Relaxed structures: Sr2TaRuO6

In Sr2TaRuO6, one Ta atom in 4 was replaced by Nb or Bi. All runs used one cell of 40 atoms, in which the atoms and the lattice relaxed.

Sr2TaRuO6 (Fm-3m), spin-polarized, relaxed in r2SCAN (VASP):
{"group": "Fm-3m", "cell": {"a": 7.978}, "sites": [["O", "24e", 0, 0, 0.2526], ["Ru", "4a", 0, 0, 0], ["Sr", "8c", 0.25, 0.25, 0.25], ["Ta", "4b", 0, 0, 0.5]]}

Sr2TaRuO6 (Fm-3m), spin-polarized, relaxed in PBEsol (VASP):
{"group": "Fm-3m", "cell": {"a": 7.928}, "sites": [["O", "24e", 0, 0, 0.2513], ["Ru", "4a", 0, 0, 0], ["Sr", "8c", 0.25, 0.25, 0.25], ["Ta", "4b", 0, 0, 0.5]]}

Nb substituting for Ta in Sr2TaRuO6 (Fm-3m), 1 in 4, spin-polarized, relaxed in r2SCAN (VASP):
{"group": "Pm-3m", "cell": {"a": 7.975}, "sites": [["Nb", "1b", 0.5, 0.5, 0.5], ["O", "6e", 0, 0, 0.2524], ["O", "6f", 0.252, 0.5, 0.5], ["O", "12h", 0, 0.2473, 0.5], ["Ru", "1a", 0, 0, 0], ["Ru", "3c", 0, 0.5, 0.5], ["Sr", "8g", 0.2504, 0.2504, 0.2504], ["Ta", "3d", 0, 0, 0.5]]}

Nb substituting for Ta in Sr2TaRuO6 (Fm-3m), 1 in 4, spin-polarized, relaxed in PBEsol (VASP):
{"group": "Pm-3m", "cell": {"a": 7.925}, "sites": [["Nb", "1b", 0.5, 0.5, 0.5], ["O", "6e", 0, 0, 0.2512], ["O", "6f", 0.251, 0.5, 0.5], ["O", "12h", 0, 0.2487, 0.5], ["Ru", "1a", 0, 0, 0], ["Ru", "3c", 0, 0.5, 0.5], ["Sr", "8g", 0.2505, 0.2505, 0.2505], ["Ta", "3d", 0, 0, 0.5]]}

Bi substituting for Ta in Sr2TaRuO6 (Fm-3m), 1 in 4, spin-polarized, relaxed in r2SCAN (VASP):
{"group": "Pm-3m", "cell": {"a": 8.092}, "sites": [["Bi", "1b", 0.5, 0.5, 0.5], ["O", "6e", 0, 0, 0.2554], ["O", "6f", 0.2321, 0.5, 0.5], ["O", "12h", 0, 0.2462, 0.5], ["Ru", "1a", 0, 0, 0], ["Ru", "3c", 0, 0.5, 0.5], ["Sr", "8g", 0.2452, 0.2452, 0.2452], ["Ta", "3d", 0, 0, 0.5]]}
